Computed properties of Rb2Li2GeO4 (C2/m)

This crystal was modelled from Rb2Li2PbO4 (C2/m) by replacing Pb by Ge.

We optimised the atoms and lattice with plane-wave r2SCAN in our DFT code, keeping the symmetry. We then ran the hybrid HSE06 (our DFT code) on the result. For comparison we relaxed it with PBEsol (our DFT code).

Computing times, on virtual CPUs of a shared AMD EPYC server
Method | k-points | One run
r2SCAN (our DFT code) | 8×8×4 | 67 s on 1 CPU
PBEsol (our DFT code) | 8×8×4 | 40 s on 1 CPU
SCAN (VASP) | 8×8×4 | not given
TASK (VASP) | 8×8×4 | not given
DD-RSH-CAM (VASP) | 4×4×3 | not given
HSE06 (our DFT code) | 4×4×3 | 41 s on 1 CPU
One run is the wall time to compute the 9-atom cell from scratch, at fixed geometry with those k-points, plus any analysis of its bands, orbitals and charges, which differs between methods. One run of DD-RSH-CAM (VASP) leaves out the run for its permittivity.

A machine-learned potential finds that this structure, once disturbed, distorts and gains at least 159 meV per atom.

The crystal is monoclinic (C2/m). Its primitive cell in extended XYZ format, in Å:
9
Lattice="0 -3.1926 0 -5.8534 1.5963 0.0013 2.0571 0 -5.9676" pbc="T T T"
Li -0.029 -1.596 -5.865
Li -3.767 0 -0.102
O -2.049 -1.596 -5.255
O -1.747 0 -0.711
O 1.506 -1.596 -4.786
O -5.302 0 -1.18
Rb -3.302 -1.596 -2.631
Rb -0.494 0 -3.335
Ge 0 0 0

Property | Method and value
Band gap (eV) | r2SCAN gives 3.32, HSE06 gives 4.34, PBEsol gives 2.58
Formation energy (eV/atom) | r2SCAN gives −1.748, PBEsol gives −1.659
Volume per atom (Å³) | r2SCAN gives 12.39, PBEsol gives 12.30
Bulk modulus (GPa) | PBEsol gives 72
Harmonic-mean electron mass (m_e) | r2SCAN gives 0.417, PBEsol gives 0.388
Harmonic-mean hole mass (m_e) | r2SCAN gives 2.02, PBEsol gives 1.92

In r2SCAN the gap is indirect; the valence edge is mainly O p. The hybrid DD-RSH-CAM in the program VASP disagrees on the band gap, giving 6.31 eV. TASK in the program VASP disagrees on the harmonic-mean electron mass, giving 0.542 m_e.

At 0 K, r2SCAN finds it unstable, with imaginary vibration at the zone centre (down to 65i cm⁻¹).